Relaxed structures: InGa4P4Sb

One point defect at a time was put into InGa4P4Sb: Ga-on-P antisite (next to 4 Ga); Ga vacancy (next to 3 P and 1 Sb). The perfect cell has 30 atoms. Its lattice was held, and the atoms relaxed.

InGa4P4Sb (Imm2), relaxed in r2SCAN+D4:
{"group": "Imm2", "cell": {"a": 3.971, "b": 20.139, "c": 5.621}, "sites": [["Ga", "4d", 0, 0.2027, 0.9929], ["Ga", "4d", 0, 0.3866, 0.9906], ["In", "2a", 0, 0, 0.0456], ["P", "4d", 0, 0.1116, 0.257], ["P", "4d", 0, 0.2958, 0.254], ["Sb", "2b", 0, 0.5, 0.2156]]}

A neutral Ga-on-P antisite (next to 4 Ga) in InGa4P4Sb (Imm2), 30-atom cell, spin-polarized, relaxed in r2SCAN:
30
Lattice="-3.9853 0 -5.6466 -7.9707 0 5.6466 -1.9927 10.1095 -2.8233" pbc="T T T"
P -5.96 7.865 -7.038
Ga -4.021 4.101 -5.656
Ga -7.953 7.814 -5.721
In -3.963 0.032 -5.357
Sb -3.947 10.1 -4.47
Sb -8.011 10.096 -4.413
P -7.94 5.987 -4.244
P -4.017 5.981 -4.17
P -4.022 2.257 -4.145
Ga -9.926 5.996 -2.932
Ga -5.999 2.296 -2.845
Ga -5.984 6.017 -2.84
In -5.955 10.087 -2.57
In -10.011 10.097 -2.5
P -5.963 4.135 -1.374
P -2.01 4.139 -1.374
P -9.965 7.81 -1.38
P -5.99 7.858 -1.35
Ga -10.002 4.123 -1.316
Ga -7.944 4.117 -0.052
Ga -3.975 4.1 -0.07
Ga -11.953 7.767 -0.054
Ga -7.987 7.796 -0.037
P -3.948 2.237 1.401
P -7.982 2.265 1.434
P -7.961 5.974 1.443
Ga -5.946 2.351 2.686
Ga -9.967 2.328 2.769
Ga -9.966 5.999 2.781
Sb -5.976 0.028 3.986

A neutral Ga-on-P antisite (next to 4 Ga) in InGa4P4Sb (Imm2), 30-atom cell, spin-polarized, relaxed in PBEsol:
30
Lattice="-3.9738 0 -5.6242 -7.9475 0 5.6242 -1.9869 10.0731 -2.8121" pbc="T T T"
P -5.942 7.84 -7.014
Ga -7.932 7.785 -5.707
Ga -4.015 4.084 -5.634
In -3.935 0.033 -5.333
Sb -3.923 10.061 -4.462
Sb -8.011 10.061 -4.396
P -7.928 5.969 -4.229
P -4.003 2.247 -4.126
P -4.01 5.951 -4.148
Ga -9.912 5.953 -2.92
Ga -5.979 2.292 -2.835
Ga -5.979 6 -2.834
In -5.939 10.054 -2.567
In -9.992 10.064 -2.455
P -5.949 4.126 -1.369
P -2.004 4.133 -1.365
P -9.944 7.777 -1.384
Ga -9.973 4.135 -1.304
P -5.978 7.836 -1.349
Ga -7.921 4.08 -0.053
Ga -3.967 4.093 -0.072
Ga -11.918 7.726 -0.058
Ga -7.975 7.754 -0.049
P -3.93 2.232 1.391
P -7.944 5.946 1.427
P -7.937 2.262 1.454
Ga -5.905 2.346 2.699
Ga -9.93 2.328 2.761
Ga -9.935 5.979 2.761
Sb -5.941 0.021 3.957

A neutral Ga-on-P antisite (next to 4 Ga) in InGa4P4Sb (Imm2), 30-atom cell, spin-polarized, relaxed in r2SCAN+D4:
30
Lattice="-3.9712 0 -5.6211 -7.9424 0 5.6211 -1.9856 10.0694 -2.8106" pbc="T T T"
P -5.939 7.833 -7.007
Ga -7.924 7.782 -5.696
Ga -4.01 4.085 -5.631
In -3.949 0.032 -5.333
Sb -3.933 10.059 -4.453
Sb -7.985 10.055 -4.393
P -7.911 5.962 -4.224
P -4.009 2.249 -4.125
P -4.003 5.956 -4.149
Ga -9.889 5.969 -2.92
Ga -5.979 2.287 -2.831
Ga -5.963 5.993 -2.827
In -5.933 10.047 -2.557
In -9.978 10.055 -2.484
P -5.942 4.119 -1.366
P -2.003 4.123 -1.367
P -9.929 7.774 -1.374
Ga -9.968 4.109 -1.307
P -5.969 7.826 -1.343
Ga -7.916 4.103 -0.054
Ga -3.961 4.085 -0.07
Ga -11.91 7.733 -0.055
Ga -7.959 7.765 -0.036
P -3.934 2.23 1.394
P -7.954 2.258 1.427
P -7.932 5.949 1.438
Ga -5.924 2.347 2.673
Ga -9.931 2.32 2.756
Ga -9.93 5.974 2.767
Sb -5.954 0.03 3.965

A neutral Ga vacancy (next to 3 P and 1 Sb) in InGa4P4Sb (Imm2), 30-atom cell, relaxed in r2SCAN:
29
Lattice="-3.9853 0 -5.6466 -7.9707 0 5.6466 -1.9927 10.1095 -2.8233" pbc="T T T"
P -5.943 7.81 -6.945
Ga -7.972 7.808 -5.68
Ga -3.985 4.01 -5.568
Sb -8.209 10.04 -4.297
Sb -3.737 10.027 -4.333
P -3.956 2.103 -4.152
P -7.973 5.948 -4.186
P -3.965 5.911 -4.122
Ga -5.964 2.169 -2.834
Ga -1.971 5.943 -2.76
Ga -9.959 5.971 -2.821
Ga -5.992 5.967 -2.81
In -10.571 9.921 -2.73
In -13.418 9.975 -2.657
In -5.955 10.012 -2.631
P -5.986 4.06 -1.375
P -1.975 4.04 -1.312
P -9.974 4.085 -1.346
P -9.944 7.809 -1.313
P -6.001 7.824 -1.31
Ga -7.956 4.079 0.005
Ga -4.004 4.075 -0.011
Ga -11.916 7.722 0.009
Ga -7.976 7.915 0.092
P -8.043 2.143 1.378
P -3.962 2.176 1.433
P -7.978 5.96 1.481
Ga -9.953 2.214 2.833
Sb -6.018 1.851 2.959

A neutral Ga vacancy (next to 3 P and 1 Sb) in InGa4P4Sb (Imm2), 30-atom cell, relaxed in PBEsol:
29
Lattice="-3.9738 0 -5.6242 -7.9475 0 5.6242 -1.9869 10.0731 -2.8121" pbc="T T T"
P -5.927 7.792 -6.924
Ga -7.948 7.782 -5.658
Ga -3.97 3.992 -5.551
Sb -8.184 10.005 -4.274
Sb -3.728 9.991 -4.331
P -7.949 5.926 -4.168
P -3.945 2.085 -4.144
P -3.956 5.886 -4.103
Ga -5.946 2.163 -2.824
Ga -9.93 5.944 -2.809
Ga -1.965 5.922 -2.752
Ga -5.976 5.95 -2.798
In -13.381 9.941 -2.662
In -10.542 9.892 -2.719
In -5.93 9.981 -2.614
P -5.968 4.048 -1.369
P -1.97 4.027 -1.305
P -9.944 4.058 -1.339
P -9.913 7.789 -1.309
P -5.988 7.804 -1.298
Ga -7.934 4.065 0.005
Ga -3.995 4.057 -0.01
Ga -11.883 7.688 0.002
Ga -7.956 7.923 0.107
P -8.014 2.124 1.371
P -3.952 2.163 1.436
P -7.956 5.95 1.474
Ga -9.923 2.211 2.812
Sb -6 1.797 2.97

A neutral Ga vacancy (next to 3 P and 1 Sb) in InGa4P4Sb (Imm2), 30-atom cell, relaxed in r2SCAN+D4:
29
Lattice="-3.9712 0 -5.6211 -7.9424 0 5.6211 -1.9856 10.0694 -2.8106" pbc="T T T"
P -5.922 7.78 -6.915
Ga -7.943 7.779 -5.656
Ga -3.971 3.993 -5.544
Sb -8.178 10.001 -4.277
Sb -3.725 9.987 -4.316
P -7.944 5.926 -4.166
P -3.943 2.091 -4.137
P -3.952 5.886 -4.101
Ga -5.943 2.162 -2.823
Ga -9.922 5.946 -2.806
Ga -5.972 5.946 -2.797
Ga -1.964 5.918 -2.749
In -13.369 9.933 -2.654
In -10.536 9.876 -2.728
In -5.932 9.974 -2.614
P -5.964 4.045 -1.369
P -1.969 4.023 -1.305
P -9.939 4.065 -1.339
P -9.904 7.781 -1.303
P -5.983 7.794 -1.299
Ga -7.927 4.064 0.004
Ga -3.991 4.06 -0.012
Ga -11.874 7.69 0.007
Ga -7.947 7.901 0.107
P -8.014 2.131 1.368
P -3.95 2.169 1.429
P -7.949 5.939 1.476
Ga -9.919 2.205 2.817
Sb -5.999 1.83 2.95
